Relaxed structures: GeWO5

Hydrostatic pressure was applied to GeWO5. The atoms and the lattice relaxed at each pressure.

GeWO5 (I4mm), at 2 GPa, relaxed in PBE (VASP):
{"group": "I4mm", "cell": {"a": 5.092, "c": 8.801}, "sites": [["Ge", "2a", 0, 0, 0.2071], ["O", "2a", 0, 0, 0.001], ["O", "8c", 0.2476, 0.2476, 0.2489], ["W", "2a", 0, 0, 0.7964]]}

GeWO5 (I4mm), at 4 GPa, relaxed in PBE (VASP):
{"group": "I4mm", "cell": {"a": 5.081, "c": 8.708}, "sites": [["Ge", "2a", 0, 0, 0.2083], ["O", "2a", 0, 0, 0.0013], ["O", "8c", 0.2474, 0.2474, 0.2487], ["W", "2a", 0, 0, 0.7956]]}

GeWO5 (I4mm), at 8 GPa, relaxed in PBE (VASP):
{"group": "I4mm", "cell": {"a": 5.064, "c": 8.521}, "sites": [["Ge", "2a", 0, 0, 0.2112], ["O", "2a", 0, 0, 0.0019], ["O", "8c", 0.247, 0.247, 0.2484], ["W", "2a", 0, 0, 0.7935]]}
